MnInNO (Pmc21)

MnInNO was derived from ZnInNO (Pmc21) by replacing Zn by Mg, then replacing Mg by Mn.

We optimised the atoms and lattice with plane-wave r2SCAN in our DFT code, keeping the symmetry. For comparison we relaxed it with the hybrid HSE06 (our DFT code), PBEsol (our DFT code) and the machine-learned potential MACE-MPA-0.

Computing times, on virtual CPUs of a shared AMD EPYC server
Method | k-points | One run
r2SCAN (our DFT code) | 11×6×7 | 2 min on 2 CPUs
PBEsol (our DFT code) | 11×6×7 | 2.3 min on 1 CPU
r2SCAN+rVV10 (our DFT code) | 11×6×7 | 2.4 min on 4 CPUs
TASK (VASP) | 11×6×7 | not given
HSE06 (our DFT code) | 10×6×7 | 1.9 min on 12 CPUs
MACE-MPA-0 | n/a | under 1 s on 1 CPU
PBEsol+DMFT (w2dynamics) | 10×6×6 | not given
One run is the wall time to compute the 8-atom cell from scratch, at fixed geometry with those k-points, plus any analysis of its bands, orbitals and charges, which differs between methods. DMFT's k-points and times are for primitive cells, which can have fewer atoms, and one run covers its bands and all the iterations of its loop.

The formation energy's elemental references include antiferromagnetic fcc Mn. HSE06 tends to make a metal's bands too wide and its moments too large, so a GGA is often nearer to measurement. The density of states is a broadened average over interpolated bands, and can be 20% or more from the value at the Fermi level itself. Bulk MnInNO was computed with parallel spins. At its relaxed geometry under PBEsol, the lower of two antiparallel starts ends about 185 meV per magnetic atom lower, so the moment, gap and stability given are not the ground state's. A review of the runs doubts the band gap from PBEsol+DMFT (w2dynamics), as the run may have ended in a false, metastable or unconverged electronic or spin state.

Property | r2SCAN | HSE06 | PBEsol | MACE-MPA-0
Formation energy (eV/atom) | −0.887 | −0.791 | −0.535 | n/a
Spin moment per atom (μB) | 1.23 | 1.25 | 1.20 | n/a
Volume per atom (Å³) | 14.51 | 14.59 | 14.20 | 15.42
Bulk modulus (GPa) | n/a | n/a | n/a | 100
Density of states at E_F (states/eV per atom) | 0.13 | 0.05 | 0.18 | n/a
Highest phonon at Γ (cm⁻¹) | 556 | n/a | 503 | 495

It has no band gap in r2SCAN, and the states at the Fermi level are mainly N p and Mn d. It has none in HSE06 either. Dynamical mean-field theory (PBEsol+DMFT in w2dynamics; U = 6.8 eV and J = 0.76 eV on Mn d; a static U of 6 eV on N p and 8 eV on O p) describes the paramagnet at 600 K. Such results depend on U and J, and some true Mott insulators stay metals. The paramagnet is a semimetal, or has a gap too narrow to survive at this temperature. It has unscreened d moments of up to 4.8 μB.

At 0 K, r2SCAN finds no imaginary vibration at the zone centre.

The crystal is orthorhombic (Pmc21). Its primitive cell in extended XYZ format, in Å:
8
Lattice="3.466 0 0 0 5.9807 0 0 0 5.5988" pbc="T T T"
N 1.733 1.922 4.999
N 1.733 4.058 2.199
O 0 0.981 2.146
O 0 5 4.946
Mn 0 1.01 0.019
Mn 0 4.97 2.819
In 1.733 2.042 2.88
In 1.733 3.938 0.08